Relaxed structures: WMoAs2Br2

One point defect at a time was put into WMoAs2Br2: As vacancy (next to 3 Mo); As vacancy (next to 3 W); Mo-on-W antisite. The perfect cell has 24 atoms. Its lattice was held, and the atoms relaxed.

WMoAs2Br2 (P3m1), relaxed in rev-vdW-DF2 (VASP):
{"group": "P3m1", "cell": {"a": 3.277, "c": 13.176}, "sites": [["As", "1a", 0, 0, 0.1175], ["As", "1c", "2/3", "1/3", 0.6164], ["Br", "1a", 0, 0, 0.3842], ["Br", "1c", "2/3", "1/3", 0.8848], ["Mo", "1c", "2/3", "1/3", 0.2494], ["W", "1a", 0, 0, 0.7477]]}

A neutral As vacancy (next to 3 Mo) in WMoAs2Br2 (P3m1), 24-atom cell, spin-polarized, relaxed in r2SCAN+D3(BJ) (VASP):
{"group": "P3m1", "cell": {"a": 6.554, "c": 13.184}, "sites": [["As", "1c", "2/3", "1/3", 0.38], ["As", "3d", 0, 0.5, 0.8815], ["As", "3d", 0.1669, 0.3339, 0.3799], ["Br", "1a", 0, 0, 0.6248], ["Br", "1c", "2/3", "1/3", 0.114], ["Br", "3d", 0.0016, 0.5008, 0.6192], ["Br", "3d", 0.1666, 0.3332, 0.1145], ["Mo", "1c", "2/3", "1/3", 0.7519], ["Mo", "3d", 0.1684, 0.3367, 0.7533], ["W", "1a", 0, 0, 0.2509], ["W", "3d", 0.5005, 0.0011, 0.2502]]}

A neutral As vacancy (next to 3 Mo) in WMoAs2Br2 (P3m1), 24-atom cell, spin-polarized, relaxed in rev-vdW-DF2 (VASP) (doubtful):
{"group": "P3m1", "cell": {"a": 6.554, "c": 13.176}, "sites": [["As", "1c", "2/3", "1/3", 0.3824], ["As", "3d", 0.1671, 0.3342, 0.382], ["As", "3d", 0.5006, 0.0011, 0.8832], ["Br", "1a", 0, 0, 0.6241], ["Br", "1c", "2/3", "1/3", 0.1124], ["Br", "3d", 0.002, 0.501, 0.6175], ["Br", "3d", 0.1666, 0.3332, 0.1134], ["Mo", "1c", "2/3", "1/3", 0.7497], ["Mo", "3d", 0.169, 0.338, 0.7528], ["W", "1a", 0, 0, 0.2512], ["W", "3d", 0.5009, 0.0019, 0.2503]]}

A neutral As vacancy (next to 3 W) in WMoAs2Br2 (P3m1), 24-atom cell, spin-polarized, relaxed in r2SCAN+D3(BJ) (VASP):
{"group": "P3m1", "cell": {"a": 6.554, "c": 13.184}, "sites": [["As", "1b", "1/3", "2/3", 0.8798], ["As", "3d", 0.3346, 0.1673, 0.8797], ["As", "3d", 0.5014, 0.0028, 0.3822], ["Br", "1a", 0, 0, 0.1125], ["Br", "1b", "1/3", "2/3", 0.6148], ["Br", "3d", 0.333, 0.1665, 0.6156], ["Br", "3d", 0.5017, 0.0034, 0.1212], ["Mo", "1a", 0, 0, 0.7506], ["Mo", "3d", 0.0011, 0.5005, 0.7492], ["W", "1b", "1/3", "2/3", 0.2555], ["W", "3d", 0.3219, 0.1609, 0.2532]]}

A neutral As vacancy (next to 3 W) in WMoAs2Br2 (P3m1), 24-atom cell, spin-polarized, relaxed in rev-vdW-DF2 (VASP):
{"group": "P3m1", "cell": {"a": 6.554, "c": 13.176}, "sites": [["As", "1b", "1/3", "2/3", 0.8821], ["As", "3d", 0.3355, 0.1677, 0.8815], ["As", "3d", 0.5018, 0.0035, 0.3836], ["Br", "1a", 0, 0, 0.1069], ["Br", "1b", "1/3", "2/3", 0.6128], ["Br", "3d", 0.3328, 0.1664, 0.6149], ["Br", "3d", 0.502, 0.0039, 0.1207], ["Mo", "1a", 0, 0, 0.7509], ["Mo", "3d", 0.0024, 0.5012, 0.7493], ["W", "1b", "1/3", "2/3", 0.2549], ["W", "3d", 0.3156, 0.1578, 0.2529]]}

A neutral Mo-on-W antisite in WMoAs2Br2 (P3m1), 24-atom cell, relaxed in r2SCAN+D3(BJ) (VASP):
{"group": "P3m1", "cell": {"a": 6.554, "c": 13.184}, "sites": [["As", "1a", 0, 0, 0.8812], ["As", "1c", "2/3", "1/3", 0.3816], ["As", "3d", 0.166, 0.332, 0.3814], ["As", "3d", 0.5001, 0.0003, 0.8811], ["Br", "1a", 0, 0, 0.6176], ["Br", "1c", "2/3", "1/3", 0.1181], ["Br", "3d", 0.0001, 0.5, 0.6173], ["Br", "3d", 0.1673, 0.3346, 0.1165], ["Mo", "1a", 0, 0, 0.2498], ["Mo", "1c", "2/3", "1/3", 0.751], ["Mo", "3d", 0.1667, 0.3334, 0.7512], ["W", "3d", 0.0019, 0.5009, 0.2527]]}

A neutral Mo-on-W antisite in WMoAs2Br2 (P3m1), 24-atom cell, relaxed in rev-vdW-DF2 (VASP):
{"group": "P3m1", "cell": {"a": 6.554, "c": 13.176}, "sites": [["As", "1a", 0, 0, 0.8827], ["As", "1c", "2/3", "1/3", 0.3836], ["As", "3d", 0.1658, 0.3317, 0.3833], ["As", "3d", 0.5001, 0.0002, 0.8826], ["Br", "1a", 0, 0, 0.6162], ["Br", "1c", "2/3", "1/3", 0.1165], ["Br", "3d", 0.0001, 0.5001, 0.6158], ["Br", "3d", 0.1671, 0.3343, 0.1151], ["Mo", "1a", 0, 0, 0.2498], ["Mo", "1c", "2/3", "1/3", 0.7506], ["Mo", "3d", 0.1667, 0.3334, 0.7508], ["W", "3d", 0.0017, 0.5009, 0.2526]]}
